Computed properties of Zr6InAl (Pm-3)

The starting structure is a calculated one from the Alexandria database (agm003769208).

r2SCAN: meta-GGA DFT (our DFT code), gave the structure
HSE06: hybrid DFT (our DFT code), relaxed for itself
PBEsol: plane-wave DFT (our DFT code), relaxed for itself

Computing times, on virtual CPUs of a shared AMD EPYC server
Method | k-points | One run
r2SCAN (our DFT code) | 7×7×7 | 41 s on 1 CPU
PBEsol (our DFT code) | 7×7×7 | 21 s on 1 CPU
rSCAN (VASP) | 7×7×7 | not given
mBEEF (VASP) | 7×7×7 | not given
HSE06 (our DFT code) | 6×6×6 | 75 s on 6 CPUs
One run is the wall time to compute the 8-atom cell from scratch, at fixed geometry with those k-points, plus any analysis of its bands, orbitals and charges, which differs between methods.

The resistivity is only the part that phonons cause in a perfect, ordered crystal, by the Boltzmann equation with harmonic phonons and no thermal expansion. In tests, half of 74 compounds measured 1.1 to 2 times r2SCAN's value, or 1.2 to 2.1 times PBEsol's, in part from their defects. A quarter measured more, carbides often several times as much, and a few about a third less than was computed. With a mean free path under about 3 nm a real metal's resistivity begins to saturate. That is left out, and may be why PBEsol puts titanium's and vanadium's about 25% high. Vanadium's is 60% high in r2SCAN, which makes its coupling too strong. HSE06 tends to make a metal's bands too wide and its moments too large, so a GGA is often nearer to measurement.

{"space_group": "Pm-3 (No. 200)", "abc_angstrom": [5.594, 5.594, 5.594], "angles": [90, 90, 90], "sites": [["Al", "1b", 0.5, 0.5, 0.5], ["Zr", "6f", 0, 0.5, 0.2526], ["In", "1a", 0, 0, 0]]}

At 0 K, r2SCAN finds no imaginary vibration in a supercell of 64 atoms.

Property | Method and value
Formation energy (eV/atom) | r2SCAN gives −0.278, HSE06 gives −0.238, PBEsol gives −0.269
Volume per atom (Å³) | r2SCAN gives 21.89, HSE06 gives 21.80, PBEsol gives 21.10
Resistivity from phonons at 300 K (mean over directions), in μΩ cm | r2SCAN gives 68.5, PBEsol gives 59.6
Bulk modulus (GPa) | PBEsol gives 105

It has no band gap in r2SCAN, and the states at the Fermi level are mainly Zr d. It has none in HSE06 either.